Relaxed structures: Th2Ga

Films of Th2Ga were cut with (100) or (101) faces. Each has the bulk's composition, and bare surfaces. The in-plane lattice was held at the bulk's, and all atoms relaxed.

The (100) surface of Th2Ga (I4/mcm), 11.2 Å film, relaxed in r2SCAN:
18
Lattice="5.8523 0 0 0 7.5391 0 0 0 22.7971" pbc="T T F"
Th 2.926 1.242 6.706
Th 0 6.297 6.706
Ga 1.463 3.77 7.58
Ga 4.389 3.77 7.58
Th 0 1.211 8.856
Th 2.926 6.328 8.856
Th 2.926 2.547 10.203
Th 0 4.992 10.203
Ga 1.463 0 11.399
Ga 4.389 0 11.399
Th 0 2.547 12.594
Th 2.926 4.992 12.594
Th 2.926 1.211 13.941
Th 0 6.328 13.941
Ga 1.463 3.77 15.217
Ga 4.389 3.77 15.217
Th 0 1.242 16.091
Th 2.926 6.297 16.091

The (100) surface of Th2Ga (I4/mcm), 11.2 Å film, relaxed in PBEsol:
18
Lattice="5.7525 0 0 0 7.4327 0 0 0 22.7971" pbc="T T F"
Th 2.876 1.144 6.812
Th 0 6.288 6.812
Ga 1.438 3.716 7.583
Ga 4.314 3.716 7.583
Th 0 1.231 8.92
Th 2.876 6.202 8.92
Th 2.876 2.519 10.204
Th 0 4.913 10.204
Ga 1.438 0 11.399
Ga 4.314 0 11.399
Th 0 2.519 12.593
Th 2.876 4.913 12.593
Th 2.876 1.231 13.877
Th 0 6.202 13.877
Ga 1.438 3.716 15.214
Ga 4.314 3.716 15.214
Th 0 1.144 15.985
Th 2.876 6.288 15.985

The (100) surface of Th2Ga (I4/mcm), 11.2 Å film, relaxed in r2SCAN+D4:
18
Lattice="5.823 0 0 0 7.5134 0 0 0 22.7971" pbc="T T F"
Th 2.912 1.231 6.703
Th 0 6.283 6.703
Ga 1.456 3.757 7.582
Ga 4.367 3.757 7.582
Th 0 1.209 8.862
Th 2.912 6.304 8.862
Th 2.912 2.543 10.204
Th 0 4.97 10.204
Ga 1.456 0 11.399
Ga 4.367 0 11.399
Th 0 2.543 12.593
Th 2.912 4.97 12.593
Th 2.912 1.209 13.935
Th 0 6.304 13.935
Ga 1.456 3.757 15.215
Ga 4.367 3.757 15.215
Th 0 1.231 16.094
Th 2.912 6.283 16.094

The (101) surface of Th2Ga (I4/mcm), 9.1 Å film, relaxed in r2SCAN:
12
Lattice="6.0812 -0.0036 0 -1.4045 5.9168 0 0 0 20.6551" pbc="T T F"
Th 3.797 3.242 6.617
Ga 5.338 0.531 6.852
Th 0.944 5.606 7.372
Th 0.975 2.535 8.69
Ga 4.002 1.651 9.163
Th 4.13 4.806 9.575
Th 1.022 5.538 11.08
Ga 2.554 2.777 11.492
Th 5.581 1.892 11.965
Th 4.208 4.738 13.284
Ga 1.218 3.896 13.803
Th 2.759 1.185 14.038

The (101) surface of Th2Ga (I4/mcm), 9.1 Å film, relaxed in PBEsol:
12
Lattice="5.9912 -0.0003 0 -1.3805 5.83 0 0 0 20.6551" pbc="T T F"
Th 3.722 3.252 6.688
Ga 5.27 0.563 6.891
Th 0.939 5.526 7.413
Th 0.943 2.508 8.738
Ga 3.925 1.646 9.197
Th 4.064 4.761 9.597
Th 1.017 5.436 11.058
Ga 2.536 2.72 11.458
Th 5.518 1.858 11.918
Th 4.142 4.671 13.242
Ga 1.191 3.803 13.764
Th 2.739 1.114 13.967

The (101) surface of Th2Ga (I4/mcm), 9.1 Å film, relaxed in r2SCAN+D4:
12
Lattice="6.0583 -0.0018 0 -1.3975 5.8949 0 0 0 20.6551" pbc="T T F"
Th 3.78 3.235 6.617
Ga 5.319 0.532 6.857
Th 0.941 5.584 7.373
Th 0.97 2.528 8.695
Ga 3.985 1.646 9.166
Th 4.117 4.791 9.578
Th 1.018 5.517 11.077
Ga 2.547 2.767 11.489
Th 5.563 1.885 11.96
Th 4.194 4.724 13.282
Ga 1.213 3.881 13.798
Th 2.752 1.178 14.038
